Relaxed structures: Si

In pure Si, every Si atom was replaced by Ge or Sn. Each began in the structure of Si, and the atoms and the lattice relaxed within its symmetry.

Si (R-3), relaxed in PBEsol:
{"group": "R-3", "cell": {"a": 9.365, "c": 5.604}, "sites": [["Si", "6c", 0, 0, 0.2843], ["Si", "18f", 0.0353, 0.2664, 0.2426]]}

Ge (R-3), relaxed in PBEsol:
{"group": "R-3", "cell": {"a": 9.851, "c": 5.854}, "sites": [["Ge", "6c", 0, 0, 0.2838], ["Ge", "18f", 0.0375, 0.2669, 0.2364]]}

Sn (R-3), relaxed in PBEsol:
{"group": "R-3", "cell": {"a": 11.275, "c": 6.586}, "sites": [["Sn", "6c", 0, 0, 0.2799], ["Sn", "18f", 0.0453, 0.2685, 0.2078]]}
